Relaxed structures: MoI3

In MoI3, one I atom in 24 (site 2 of 4) was replaced by Se, Br or Te. All runs used one cell of 32 atoms, in which the atoms and the lattice relaxed.

Se substituting for I (site 2 of 4) in MoI3 (Pmmn), 1 in 24, spin-polarized, relaxed in rVV10 (doubtful: this method may have relaxed the cell to another structure than the given one):
32
Lattice="-6.4491 0 -7.1123 -6.4433 0 7.1075 0 12.2829 0" pbc="T T T"
I -6.45 4.217 -6.502
I -6.45 8.066 -6.502
I -6.416 0 -6.436
I -6.452 6.141 -3.159
I -6.405 2.074 -2.936
I -6.405 10.209 -2.936
Mo -4.876 0 -1.856
Mo -7.854 0 -1.767
I -9.675 6.141 -0.68
I -3.229 6.141 -0.676
I -9.671 1.911 -0.639
I -9.671 10.372 -0.639
I -3.209 1.952 -0.544
I -3.209 10.33 -0.544
I -6.404 0 0.589
I -6.458 4.218 0.61
I -6.458 8.065 0.61
Mo -11.094 6.141 1.722
Mo -8.26 6.141 1.726
Mo -4.652 6.141 1.726
Mo -1.806 6.141 1.725
I -9.678 4.042 2.925
I -3.229 4.062 2.933
I -9.678 8.241 2.925
I -3.229 8.221 2.933
I -3.224 0 3.136
Se -9.698 0 3.454
I -6.458 6.141 3.951
I -6.498 2.046 4.123
I -6.498 10.237 4.123
Mo -7.932 0 5.389
Mo -5.046 0 5.36

Br substituting for I (site 2 of 4) in MoI3 (Pmmn), 1 in 24, spin-polarized, relaxed in r2SCAN+rVV10:
{"group": "Amm2", "cell": {"a": 12.342, "b": 13.004, "c": 14.248}, "sites": [["Br", "2a", 0, 0, 0.0134], ["I", "2a", 0, 0, 0.5298], ["I", "2b", 0.5, 0, 0.2903], ["I", "2b", 0.5, 0, 0.7902], ["I", "4c", 0.1552, 0, 0.296], ["I", "4c", 0.1567, 0, 0.7934], ["I", "4c", 0.3363, 0, 0.0462], ["I", "4c", 0.337, 0, 0.5457], ["I", "4d", 0, 0.2496, 0.2114], ["I", "4e", 0.5, 0.2498, 0.9717], ["I", "8f", 0.1617, 0.2476, 0.956], ["I", "8f", 0.3445, 0.2499, 0.2053], ["Mo", "4d", 0, 0.1313, 0.8722], ["Mo", "4d", 0, 0.1338, 0.3743], ["Mo", "4e", 0.5, 0.1161, 0.1273], ["Mo", "4e", 0.5, 0.1163, 0.6273]]}

Br substituting for I (site 2 of 4) in MoI3 (Pmmn), 1 in 24, spin-polarized, relaxed in rVV10:
32
Lattice="-6.4663 0 -7.1118 -6.4659 0 7.1114 0 12.3011 0" pbc="T T T"
I -6.459 0 -6.453
I -6.465 4.228 -6.504
I -6.465 8.073 -6.504
I -6.462 6.151 -3.166
I -6.433 2.063 -2.952
I -6.433 10.238 -2.952
Mo -7.885 0 -1.744
Mo -5.015 0 -1.713
I -9.699 6.151 -0.68
I -3.232 6.151 -0.679
I -9.7 1.917 -0.628
I -3.234 1.934 -0.589
I -9.7 10.384 -0.628
I -3.234 10.367 -0.589
I -6.466 4.228 0.608
I -6.466 8.073 0.608
I -6.475 0 0.659
Mo -11.122 6.151 1.721
Mo -8.276 6.151 1.721
Mo -4.658 6.151 1.722
Mo -1.807 6.151 1.722
I -9.699 4.055 2.91
I -3.233 4.07 2.926
I -9.699 8.246 2.91
I -3.233 8.231 2.926
I -3.233 0 3.15
Br -9.699 0 3.381
I -6.469 6.151 3.945
I -6.5 2.063 4.16
I -6.5 10.238 4.16
Mo -7.918 0 5.399
Mo -5.048 0 5.368

Te substituting for I (site 2 of 4) in MoI3 (Pmmn), 1 in 24, spin-polarized, relaxed in rVV10 (doubtful: this method may have relaxed the cell to another structure than the given one):
32
Lattice="-6.4782 0 -7.1252 -6.4587 0 7.1093 0 12.2779 0" pbc="T T T"
I -6.478 4.218 -6.506
I -6.478 8.06 -6.506
I -6.446 0 -6.42
I -6.488 6.139 -3.168
I -6.469 2.096 -2.915
I -6.469 10.182 -2.915
Mo -4.933 0 -1.886
Mo -7.887 0 -1.756
I -9.708 6.139 -0.68
I -3.243 6.139 -0.668
I -9.706 1.912 -0.626
I -3.215 1.933 -0.593
I -3.215 10.345 -0.593
I -9.706 10.366 -0.626
I -6.413 0 0.593
I -6.485 4.218 0.617
I -6.485 8.06 0.617
Mo -11.136 6.139 1.718
Mo -8.291 6.139 1.726
Mo -4.671 6.139 1.729
Mo -1.814 6.139 1.728
I -9.715 4.051 2.939
I -3.242 4.058 2.925
I -9.715 8.226 2.939
I -3.242 8.22 2.925
Te -9.708 0 3.198
I -3.23 0 3.157
I -6.481 6.139 3.951
I -6.476 2.067 4.149
I -6.476 10.211 4.149
Mo -7.898 0 5.392
Mo -5.052 0 5.387
